Relaxed structures: CdSbP

In CdSbP, one Sb atom in 8 was replaced by Sn, Te or Bi. All runs used one cell of 24 atoms, in which the atoms and the lattice relaxed.

Sn substituting for Sb in CdSbP (C2), 1 in 8, relaxed in r2SCAN:
24
Lattice="4.6386 -5.7935 -5.7398 -4.6482 -5.7991 5.7379 -9.6129 -0.0078 -0.0185" pbc="T T T"
Cd -4.961 -5.786 -5.718
Cd -3.728 -8.115 -2.892
Cd 1.131 -8.046 -2.884
Sb -1.737 -9.68 -1.299
Sn -4.119 -3.887 -1.337
Sb -6.576 -9.675 -1.246
Sb 0.641 -3.861 -1.249
P -0.539 -7.454 -0.976
P -7.77 -1.652 -0.962
P -2.934 -1.624 -0.954
P -5.377 -7.463 -0.942
Cd -2.415 -5.786 -0.153
Cd -7.218 -5.787 0.004
P -4.242 -7.452 0.948
P -9.098 -7.43 0.944
P -6.668 -1.658 0.95
P -1.834 -1.639 0.959
Sb -3.072 -9.677 1.25
Sb -7.903 -9.651 1.317
Sb -10.294 -3.898 1.259
Sb -5.469 -3.873 1.266
Cd -10.736 -8.176 2.877
Cd -5.916 -8.012 2.88
Cd -9.451 -5.812 5.701

Sn substituting for Sb in CdSbP (C2), 1 in 8, relaxed in PBEsol:
24
Lattice="4.5888 -5.6916 -5.6738 -4.5946 -5.7011 5.6789 -9.4817 -0.0047 0.0013" pbc="T T T"
Cd -4.878 -5.682 -5.645
Cd -3.663 -7.887 -2.841
Cd 1.124 -7.831 -2.843
Sb -1.734 -9.552 -1.309
Sb -6.5 -9.538 -1.26
Sn -4.094 -3.87 -1.336
Sb 0.617 -3.829 -1.275
P -0.543 -7.325 -0.968
P -7.664 -1.617 -0.95
P -5.304 -7.325 -0.93
P -2.915 -1.606 -0.939
Cd -2.379 -5.694 -0.104
Cd -7.113 -5.682 0.018
P -8.957 -7.295 0.962
P -4.177 -7.318 0.967
P -6.567 -1.624 0.965
P -1.799 -1.606 0.962
Sb -7.764 -9.518 1.337
Sb -3.011 -9.546 1.288
Sb -10.135 -3.862 1.301
Sb -5.364 -3.836 1.301
Cd -10.581 -7.97 2.866
Cd -5.854 -7.815 2.858
Cd -9.337 -5.709 5.656

Sn substituting for Sb in CdSbP (C2), 1 in 8, relaxed in HSE06:
24
Lattice="4.6249 -5.7976 -5.7129 -4.6332 -5.8002 5.7089 -9.6315 -0.0068 -0.0575" pbc="T T T"
Cd -4.991 -5.789 -5.731
Cd -3.754 -8.148 -2.905
Cd 1.126 -8.088 -2.879
Sb -6.577 -9.67 -1.254
Sb -1.73 -9.676 -1.3
Sn -4.096 -3.876 -1.346
Sb 0.65 -3.851 -1.233
P -5.389 -7.463 -0.955
P -0.535 -7.459 -0.982
P -7.783 -1.649 -0.989
P -2.931 -1.612 -0.961
Cd -2.413 -5.791 -0.179
Cd -7.242 -5.793 -0.03
P -4.246 -7.45 0.923
P -9.127 -7.429 0.902
P -6.686 -1.651 0.919
P -1.835 -1.636 0.951
Sb -3.084 -9.67 1.221
Sb -10.319 -3.887 1.205
Sb -5.506 -3.863 1.231
Sb -7.936 -9.638 1.278
Cd -10.747 -8.215 2.832
Cd -5.905 -8.029 2.854
Cd -9.443 -5.816 5.661

Te substituting for Sb in CdSbP (C2), 1 in 8, relaxed in r2SCAN:
24
Lattice="4.7587 -5.7572 -5.8226 -4.7399 -5.7518 5.8322 -9.7359 0.0154 0.0583" pbc="T T T"
Cd -0.12 -5.751 -5.779
Cd -3.689 -8.011 -2.864
Cd 1.188 -8.032 -2.887
Sb -1.755 -9.58 -1.259
Sb 0.677 -3.856 -1.284
Sb -6.631 -9.576 -1.216
Te -4.231 -3.803 -1.174
P -0.517 -7.374 -0.966
P -2.965 -1.619 -0.957
P -5.388 -7.369 -0.943
P -7.832 -1.634 -0.925
Cd -7.285 -5.767 0.017
Cd -2.385 -5.813 0.176
P -9.168 -7.377 1.024
P -4.327 -7.388 0.996
P -6.757 -1.618 1.009
P -1.907 -1.637 0.974
Sb -7.952 -9.591 1.29
Sb -3.068 -9.589 1.268
Sb -10.359 -3.801 1.293
Sb -5.565 -3.833 1.381
Cd -6.013 -8.11 2.926
Cd -10.933 -7.864 2.91
Cd -4.745 -5.773 5.781

Te substituting for Sb in CdSbP (C2), 1 in 8, relaxed in PBEsol:
24
Lattice="4.711 -5.6486 -5.7427 -4.6984 -5.6436 5.7474 -9.6289 0.0101 0.0702" pbc="T T T"
Cd -0.111 -5.651 -5.696
Cd -3.644 -7.812 -2.821
Cd 1.17 -7.824 -2.848
Sb -1.756 -9.428 -1.263
Sb 0.655 -3.823 -1.299
Sb -6.576 -9.436 -1.232
Te -4.198 -3.766 -1.189
P -0.524 -7.219 -0.967
P -2.935 -1.577 -0.958
P -5.336 -7.228 -0.942
P -7.754 -1.602 -0.916
Cd -7.202 -5.667 0.031
Cd -2.378 -5.697 0.158
P -9.064 -7.231 1.031
P -4.285 -7.245 1.001
P -6.677 -1.584 1.015
P -1.881 -1.598 0.977
Sb -7.856 -9.45 1.306
Sb -3.026 -9.445 1.294
Sb -10.232 -3.769 1.324
Sb -5.485 -3.803 1.396
Cd -5.957 -7.908 2.888
Cd -10.814 -7.662 2.88
Cd -4.706 -5.674 5.697

Bi substituting for Sb in CdSbP (C2), 1 in 8, relaxed in r2SCAN:
24
Lattice="4.6482 -5.7787 -5.8187 -4.6424 -5.8358 5.8795 -9.5606 0.0048 0.0263" pbc="T T T"
Cd 4.642 -5.777 -5.816
Cd -3.634 -8.085 -2.853
Cd 1.138 -8.099 -2.881
Bi -4.159 -3.959 -1.308
Sb 0.642 -3.873 -1.254
Sb -6.515 -9.665 -1.208
Sb -1.748 -9.678 -1.21
P -2.922 -1.638 -0.959
P -0.53 -7.462 -0.93
P -5.309 -7.446 -0.902
P -7.712 -1.649 -0.927
Cd -7.181 -5.798 0.078
Cd -2.358 -5.835 0.126
P -9.023 -7.455 1.033
P -4.24 -7.464 1.037
P -6.629 -1.647 1.005
P -1.862 -1.64 0.981
Sb -7.795 -9.664 1.305
Sb -3.024 -9.68 1.31
Sb -5.428 -3.869 1.305
Sb -10.186 -3.838 1.293
Cd -10.717 -8.051 2.969
Cd -5.897 -8.107 2.989
Cd -9.424 -5.84 5.884

Bi substituting for Sb in CdSbP (C2), 1 in 8, relaxed in PBEsol:
24
Lattice="4.5914 -5.6832 -5.7376 -4.5891 -5.7462 5.8016 -9.4346 0.0019 0.0359" pbc="T T T"
Cd -3.581 -7.882 -2.801
Cd 1.124 -7.902 -2.836
Bi -4.126 -3.936 -1.316
Sb 0.619 -3.848 -1.275
Sb -1.745 -9.559 -1.224
Sb -6.444 -9.548 -1.224
P -2.899 -1.615 -0.953
P -5.249 -7.327 -0.891
P -0.537 -7.338 -0.928
P -7.62 -1.625 -0.917
Cd -4.721 -0.005 0.011
Cd -0.008 -0.003 -0.001
Cd -7.088 -5.711 0.083
Cd -2.331 -5.743 0.141
P -8.898 -7.337 1.04
P -4.178 -7.347 1.046
P -6.534 -1.618 1.011
P -1.833 -1.609 0.982
Sb -2.967 -9.565 1.335
Sb -7.676 -9.548 1.323
Sb -10.032 -3.808 1.319
Sb -5.342 -3.843 1.332
Cd -10.577 -7.854 2.941
Cd -5.828 -7.921 2.956

Bi substituting for Sb in CdSbP (C2), 1 in 8, relaxed in HSE06:
24
Lattice="4.639 -5.7742 -5.8203 -4.632 -5.8262 5.8771 -9.5647 0.0057 0.0069" pbc="T T T"
Cd 4.632 -5.775 -5.816
Cd -3.641 -8.115 -2.868
Cd 1.132 -8.133 -2.887
Bi -4.151 -3.937 -1.305
Sb -1.742 -9.651 -1.205
Sb -6.51 -9.636 -1.211
Sb 0.649 -3.852 -1.242
P -2.917 -1.631 -0.964
P -5.305 -7.429 -0.915
P -0.523 -7.447 -0.933
P -7.71 -1.64 -0.942
Cd -4.783 -0.007 -0.005
Cd -7.183 -5.793 0.061
Cd -2.356 -5.831 0.122
P -9.032 -7.441 1.01
P -4.247 -7.448 1.023
P -6.639 -1.637 0.988
P -1.869 -1.632 0.976
Sb -3.032 -9.653 1.289
Sb -7.805 -9.636 1.276
Sb -10.198 -3.817 1.26
Sb -5.437 -3.848 1.279
Cd -10.716 -8.079 2.949
Cd -5.893 -8.135 2.979
